Relaxed structures: Al2NP

Films of Al2NP with (11-20) faces were cut to different thicknesses. Each has the bulk's composition, and bare surfaces. Indices refer to the conventional cell of the ordered crystal (P3m1). The in-plane lattice was held at the bulk's, and all atoms relaxed.

The (11-20) surface of Al2NP (P3m1), 3.5 Å film, relaxed in PBEsol (VASP):
8
Lattice="5.7814 0 0 0 5.9851 0 0 0 14.73" pbc="T T F"
P 4.963 1.185 5.979
Al 2.911 1.265 7.019
Al 0.226 2.741 7.297
N 2.019 2.789 7.25
Al 0.226 5.733 7.433
N 2.019 5.781 7.479
Al 2.911 4.258 7.711
P 4.963 4.178 8.751

The (11-20) surface of Al2NP (P3m1), 5.2 Å film, relaxed in PBEsol (VASP):
12
Lattice="5.7814 0 0 0 5.9851 0 0 0 16.4599" pbc="T T F"
P 5.046 0.812 6.067
Al 0.259 2.79 6.631
N 2.059 2.904 6.771
Al 2.892 1.284 6.862
N 2.153 0.062 8.23
Al 0.199 0.187 8.23
Al 2.534 4.034 8.23
P 4.954 4.077 8.23
Al 2.892 1.284 9.598
N 2.059 2.904 9.689
Al 0.259 2.79 9.829
P 5.046 0.812 10.393
